Crystal record: SnTiS2Te2 (Imm2)

SnTiS2Te2 was modelled from SnPtS2Te2 (Imm2; itself made from SnS2 by substitution) by replacing Pt by Ti.

Structure relaxed by r2SCAN in the program VASP. Also run on that structure: the hybrid HSE06 (VASP). Relaxed separately: PBEsol (GPAW) and the machine-learned potential PET-MAD-S 1.6.

Computing times, on virtual CPUs of a shared Intel Xeon server
Method | k-points | One run
r2SCAN (VASP) | 6×6×6 | not given
PBEsol (GPAW) | 6×6×6 | 3.4 min on 8 CPUs
HSE06 (VASP) | 6×6×6 | not given
PET-MAD-S 1.6 | n/a | under 1 s on 1 CPU
One run is the wall time to compute the 12-atom cell from scratch, at fixed geometry with those k-points, plus any analysis of its bands, orbitals and charges, which differs between methods. HSE06 (VASP) takes its exact exchange from every second k-point along each axis.

The formation energy's elemental references include the S8 molecule. HSE06 tends to make a metal's bands too wide and its moments too large, so a GGA is often nearer to measurement. The density of states is a broadened average over interpolated bands, and can be 20% or more from the value at the Fermi level itself.

data_SnTiS2Te2
_symmetry_space_group_name_H-M 'Imm2'
_symmetry_Int_Tables_number 44
_cell_length_a 7.282
_cell_length_b 7.976
_cell_length_c 11.659
_cell_angle_alpha 90
_cell_angle_beta 90
_cell_angle_gamma 90
loop_
_atom_site_label
_atom_site_fract_x
_atom_site_fract_y
_atom_site_fract_z
S1 0.2567 0 0.1049
S2 0 0.2086 0.8735
Sn1 0 0.2615 0.6063
Te1 0 0.2479 0.3655
Te2 0.2895 0 0.6517
Ti1 0.2227 0 0.8982

At 0 K, PET-MAD-S 1.6 finds no imaginary vibration at the zone centre.

Property | Method and value
Formation energy (eV/atom) | r2SCAN gives −0.694, PBEsol gives −0.610, PET-MAD-S 1.6 gives −0.729
Volume per atom (Å³) | r2SCAN gives 28.21, PBEsol gives 26.51, PET-MAD-S 1.6 gives 26.67
Bulk modulus (GPa) | PET-MAD-S 1.6 gives 32
Density of states within 0.4 eV of E_F (states/eV per atom) | r2SCAN gives 0.27, HSE06 gives 0.15, PBEsol gives 0.41

It has no band gap in r2SCAN, and the states at the Fermi level are mainly Te p and Ti d. It has none in HSE06 either.